Relaxed structures: CsSnBr3

In CsSnBr3, every Br atom was replaced by F or Cl. Each began in the structure of CsSnBr3, and the atoms and the lattice relaxed within its symmetry.

CsSnCl3 (Pm-3m), held on the lattice of CsSnBr3, relaxed in PBEsol (VASP):
{"group": "Pm-3m", "cell": {"a": 5.783}, "sites": [["Cl", "3c", 0, 0.5, 0.5], ["Cs", "1a", 0, 0, 0], ["Sn", "1b", 0.5, 0.5, 0.5]]}
